Relaxed structures: Au2Cu

In Au2Cu, every Au atom was replaced by Rh, Ag or Pt. Each began in the structure of Au2Cu, and the atoms and the lattice relaxed within its symmetry.

Au2Cu (I4/mmm), relaxed in LDA (VASP):
{"group": "I4/mmm", "cell": {"a": 2.8, "c": 11.324}, "sites": [["Au", "4e", 0, 0, 0.3449], ["Cu", "2a", 0, 0, 0]]}

Au2Cu (I4/mmm), relaxed in TM (VASP):
{"group": "I4/mmm", "cell": {"a": 2.827, "c": 11.4}, "sites": [["Au", "4e", 0, 0, 0.3445], ["Cu", "2a", 0, 0, 0]]}

Au2Cu (I4/mmm), relaxed in SCAN (VASP):
{"group": "I4/mmm", "cell": {"a": 2.808, "c": 11.541}, "sites": [["Au", "4e", 0, 0, 0.3455], ["Cu", "2a", 0, 0, 0]]}

Au2Cu (I4/mmm), relaxed in HSE06 (our DFT code):
{"group": "I4/mmm", "cell": {"a": 2.844, "c": 11.683}, "sites": [["Au", "4e", 0, 0, 0.344], ["Cu", "2a", 0, 0, 0]]}

Au2Cu (I4/mmm), relaxed in HISS (our DFT code):
{"group": "I4/mmm", "cell": {"a": 2.838, "c": 11.698}, "sites": [["Au", "4e", 0, 0, 0.3437], ["Cu", "2a", 0, 0, 0]]}

Rh2Cu (I4/mmm), relaxed in r2SCAN (our DFT code):
{"group": "I4/mmm", "cell": {"a": 2.683, "c": 10.939}, "sites": [["Cu", "2a", 0, 0, 0], ["Rh", "4e", 0, 0, 0.3335]]}

Rh2Cu (I4/mmm), relaxed in PBEsol (our DFT code):
{"group": "I4/mmm", "cell": {"a": 2.667, "c": 10.909}, "sites": [["Cu", "2a", 0, 0, 0], ["Rh", "4e", 0, 0, 0.3333]]}

Rh2Cu (I4/mmm), relaxed in LDA (VASP):
{"group": "I4/mmm", "cell": {"a": 2.648, "c": 10.811}, "sites": [["Cu", "2a", 0, 0, 0], ["Rh", "4e", 0, 0, 0.3335]]}

Rh2Cu (I4/mmm), relaxed in TM (VASP):
{"group": "I4/mmm", "cell": {"a": 2.685, "c": 10.885}, "sites": [["Cu", "2a", 0, 0, 0], ["Rh", "4e", 0, 0, 0.3343]]}

Rh2Cu (I4/mmm), relaxed in SCAN (VASP):
{"group": "I4/mmm", "cell": {"a": 2.663, "c": 10.948}, "sites": [["Cu", "2a", 0, 0, 0], ["Rh", "4e", 0, 0, 0.3326]]}

Rh2Cu (I4/mmm), relaxed in HSE06 (our DFT code):
{"group": "I4/mmm", "cell": {"a": 2.667, "c": 11.115}, "sites": [["Cu", "2a", 0, 0, 0], ["Rh", "4e", 0, 0, 0.3304]]}

Rh2Cu (I4/mmm), relaxed in HISS (our DFT code):
{"group": "I4/mmm", "cell": {"a": 2.668, "c": 11.01}, "sites": [["Cu", "2a", 0, 0, 0], ["Rh", "4e", 0, 0, 0.331]]}

Ag2Cu (I4/mmm), relaxed in LDA (VASP):
{"group": "I4/mmm", "cell": {"a": 2.756, "c": 11.377}, "sites": [["Ag", "4e", 0, 0, 0.3422], ["Cu", "2a", 0, 0, 0]]}

Ag2Cu (I4/mmm), relaxed in TM (VASP):
{"group": "I4/mmm", "cell": {"a": 2.798, "c": 11.486}, "sites": [["Ag", "4e", 0, 0, 0.3422], ["Cu", "2a", 0, 0, 0]]}

Ag2Cu (I4/mmm), relaxed in SCAN (VASP):
{"group": "I4/mmm", "cell": {"a": 2.809, "c": 11.527}, "sites": [["Ag", "4e", 0, 0, 0.3429], ["Cu", "2a", 0, 0, 0]]}

Ag2Cu (I4/mmm), relaxed in HSE06 (our DFT code):
{"group": "I4/mmm", "cell": {"a": 2.826, "c": 11.918}, "sites": [["Ag", "4e", 0, 0, 0.3418], ["Cu", "2a", 0, 0, 0]]}

Ag2Cu (I4/mmm), relaxed in HISS (our DFT code):
{"group": "I4/mmm", "cell": {"a": 2.827, "c": 11.926}, "sites": [["Ag", "4e", 0, 0, 0.3416], ["Cu", "2a", 0, 0, 0]]}

Pt2Cu (I4/mmm), relaxed in LDA (VASP):
{"group": "I4/mmm", "cell": {"a": 2.717, "c": 11.053}, "sites": [["Cu", "2a", 0, 0, 0], ["Pt", "4e", 0, 0, 0.3404]]}

Pt2Cu (I4/mmm), relaxed in TM (VASP):
{"group": "I4/mmm", "cell": {"a": 2.732, "c": 11.128}, "sites": [["Cu", "2a", 0, 0, 0], ["Pt", "4e", 0, 0, 0.3401]]}

Pt2Cu (I4/mmm), relaxed in SCAN (VASP):
{"group": "I4/mmm", "cell": {"a": 2.699, "c": 11.252}, "sites": [["Cu", "2a", 0, 0, 0], ["Pt", "4e", 0, 0, 0.3396]]}

Pt2Cu (I4/mmm), relaxed in HSE06 (our DFT code):
{"group": "I4/mmm", "cell": {"a": 2.731, "c": 11.368}, "sites": [["Cu", "2a", 0, 0, 0], ["Pt", "4e", 0, 0, 0.3392]]}

Pt2Cu (I4/mmm), relaxed in HISS (our DFT code):
{"group": "I4/mmm", "cell": {"a": 2.718, "c": 11.423}, "sites": [["Cu", "2a", 0, 0, 0], ["Pt", "4e", 0, 0, 0.3388]]}

Rh2Cu (I4/mmm), held on the lattice of Au2Cu, relaxed in r2SCAN (our DFT code):
{"group": "I4/mmm", "cell": {"a": 2.839, "c": 11.589}, "sites": [["Cu", "2a", 0, 0, 0], ["Rh", "4e", 0, 0, 0.3273]]}

Rh2Cu (I4/mmm), held on the lattice of Au2Cu, relaxed in PBEsol (our DFT code):
{"group": "I4/mmm", "cell": {"a": 2.819, "c": 11.44}, "sites": [["Cu", "2a", 0, 0, 0], ["Rh", "4e", 0, 0, 0.3282]]}

Rh2Cu (I4/mmm), held on the lattice of Au2Cu, relaxed in LDA (VASP):
{"group": "I4/mmm", "cell": {"a": 2.8, "c": 11.324}, "sites": [["Cu", "2a", 0, 0, 0], ["Rh", "4e", 0, 0, 0.3285]]}

Rh2Cu (I4/mmm), held on the lattice of Au2Cu, relaxed in TM (VASP):
{"group": "I4/mmm", "cell": {"a": 2.827, "c": 11.402}, "sites": [["Cu", "2a", 0, 0, 0], ["Rh", "4e", 0, 0, 0.33]]}

Rh2Cu (I4/mmm), held on the lattice of Au2Cu, relaxed in SCAN (VASP):
{"group": "I4/mmm", "cell": {"a": 2.808, "c": 11.546}, "sites": [["Cu", "2a", 0, 0, 0], ["Rh", "4e", 0, 0, 0.3268]]}

Rh2Cu (I4/mmm), held on the lattice of Au2Cu, relaxed in HSE06 (our DFT code):
{"group": "I4/mmm", "cell": {"a": 2.844, "c": 11.684}, "sites": [["Cu", "2a", 0, 0, 0], ["Rh", "4e", 0, 0, 0.322]]}

Rh2Cu (I4/mmm), held on the lattice of Au2Cu, relaxed in HISS (our DFT code):
{"group": "I4/mmm", "cell": {"a": 2.838, "c": 11.699}, "sites": [["Cu", "2a", 0, 0, 0], ["Rh", "4e", 0, 0, 0.3207]]}
